Relaxed structures: AlSCl

In AlSCl, every Al atom was replaced by Sc, Ga or In. Each began in the structure of AlSCl, and the atoms and the lattice relaxed within its symmetry.

AlSCl (R3m), relaxed in LDA (SIESTA):
{"group": "R3m", "cell": {"a": 3.572, "c": 17.875}, "sites": [["Al", "3a", 0, 0, 0.002], ["Cl", "3a", 0, 0, 0.8848], ["S", "3a", 0, 0, 0.3915]]}

ScSCl (R3m), relaxed in HSE06+D3 (VASP):
{"group": "R3m", "cell": {"a": 4.059, "c": 18.583}, "sites": [["Cl", "3a", 0, 0, 0.8859], ["S", "3a", 0, 0, 0.385], ["Sc", "3a", 0, 0, 0.0075]]}

ScSCl (R3m), relaxed in rev-vdW-DF2 (VASP):
{"group": "R3m", "cell": {"a": 4.03, "c": 18.132}, "sites": [["Cl", "3a", 0, 0, 0.8825], ["S", "3a", 0, 0, 0.388], ["Sc", "3a", 0, 0, 0.0078]]}

ScSCl (R3m), relaxed in r2SCAN+D3(BJ) (VASP):
{"group": "R3m", "cell": {"a": 4.04, "c": 18.068}, "sites": [["Cl", "3a", 0, 0, 0.8826], ["S", "3a", 0, 0, 0.3875], ["Sc", "3a", 0, 0, 0.0082]]}

GaSCl (R3m), relaxed in HSE06+D3 (VASP):
{"group": "R3m", "cell": {"a": 3.644, "c": 18.713}, "sites": [["Cl", "3a", 0, 0, 0.8887], ["Ga", "3a", 0, 0, 0.002], ["S", "3a", 0, 0, 0.3876]]}

GaSCl (R3m), relaxed in rev-vdW-DF2 (VASP):
{"group": "R3m", "cell": {"a": 3.649, "c": 18.257}, "sites": [["Cl", "3a", 0, 0, 0.8851], ["Ga", "3a", 0, 0, 0.0023], ["S", "3a", 0, 0, 0.3909]]}

GaSCl (R3m), relaxed in r2SCAN+D3(BJ) (VASP):
{"group": "R3m", "cell": {"a": 3.629, "c": 18.286}, "sites": [["Cl", "3a", 0, 0, 0.8863], ["Ga", "3a", 0, 0, 0.0024], ["S", "3a", 0, 0, 0.3896]]}

InSCl (R3m), relaxed in HSE06+D3 (VASP):
{"group": "R3m", "cell": {"a": 3.938, "c": 18.998}, "sites": [["Cl", "3a", 0, 0, 0.8823], ["In", "3a", 0, 0, 0.0042], ["S", "3a", 0, 0, 0.3918]]}

InSCl (R3m), relaxed in rev-vdW-DF2 (VASP):
{"group": "R3m", "cell": {"a": 3.944, "c": 18.491}, "sites": [["Cl", "3a", 0, 0, 0.1223], ["In", "3a", 0, 0, 0.9954], ["S", "3a", 0, 0, 0.6039]]}

InSCl (R3m), relaxed in r2SCAN+D3(BJ) (VASP):
{"group": "R3m", "cell": {"a": 3.929, "c": 18.537}, "sites": [["Cl", "3a", 0, 0, 0.8792], ["In", "3a", 0, 0, 0.0047], ["S", "3a", 0, 0, 0.3944]]}

InSCl (R3m), relaxed in LDA (SIESTA):
{"group": "R3m", "cell": {"a": 3.882, "c": 17.952}, "sites": [["Cl", "3a", 0, 0, 0.8745], ["In", "3a", 0, 0, 0.0046], ["S", "3a", 0, 0, 0.3992]]}

GaSCl (R3m), held on the lattice of AlSCl, relaxed in HSE06+D3 (VASP):
{"group": "R3m", "cell": {"a": 3.625, "c": 18.839}, "sites": [["Cl", "3a", 0, 0, 0.1108], ["Ga", "3a", 0, 0, 0.9984], ["S", "3a", 0, 0, 0.6125]]}

GaSCl (R3m), held on the lattice of AlSCl, relaxed in rev-vdW-DF2 (VASP):
{"group": "R3m", "cell": {"a": 3.629, "c": 18.222}, "sites": [["Cl", "3a", 0, 0, 0.1152], ["Ga", "3a", 0, 0, 0.9978], ["S", "3a", 0, 0, 0.6087]]}
